Relaxed structures: LuScTa2O8

A uniaxial stress strained LuScTa2O8 along [001]. Positive strain is tensile. Indices refer to the conventional cell of the ordered crystal (P2). The atoms and the rest of the lattice relaxed, so that the only stress is the imposed one.

LuScTa2O8 (P2), +0.75% uniaxial strain along [001], relaxed in PBE (VASP):
{"group": "P2", "cell": {"a": 4.921, "b": 5.783, "c": 5.255, "beta": 92.35}, "sites": [["Lu", "1d", 0.5, 0.3154, 0.5], ["O", "2e", 0.2053, 0.1013, 0.6924], ["O", "2e", 0.2226, 0.8929, 0.1929], ["O", "2e", 0.261, 0.3861, 0.141], ["O", "2e", 0.2631, 0.6221, 0.6575], ["Sc", "1c", 0.5, 0.6819, 0], ["Ta", "1a", 0, 0.1739, 0], ["Ta", "1b", 0, 0.824, 0.5]]}

LuScTa2O8 (P2), +2.25% uniaxial strain along [001], relaxed in PBE (VASP):
{"group": "P2", "cell": {"a": 4.89, "b": 5.769, "c": 5.333, "beta": 92.59}, "sites": [["Lu", "1d", 0.5, 0.318, 0.5], ["O", "2e", 0.205, 0.1037, 0.6934], ["O", "2e", 0.2223, 0.891, 0.1937], ["O", "2e", 0.2622, 0.3844, 0.1403], ["O", "2e", 0.2636, 0.6237, 0.657], ["Sc", "1c", 0.5, 0.6788, 0], ["Ta", "1a", 0, 0.1708, 0], ["Ta", "1b", 0, 0.8269, 0.5]]}

LuScTa2O8 (P2), +2.25% uniaxial strain along [001], other dimensions held, relaxed in PBE (VASP):
{"group": "P2", "cell": {"a": 4.937, "b": 5.791, "c": 5.333, "beta": 92.28}, "sites": [["Lu", "1d", 0.5, 0.3187, 0.5], ["O", "2e", 0.2031, 0.1043, 0.6917], ["O", "2e", 0.2203, 0.8899, 0.1921], ["O", "2e", 0.2622, 0.3825, 0.1399], ["O", "2e", 0.2637, 0.6254, 0.6563], ["Sc", "1c", 0.5, 0.6789, 0], ["Ta", "1a", 0, 0.1713, 0], ["Ta", "1b", 0, 0.8267, 0.5]]}
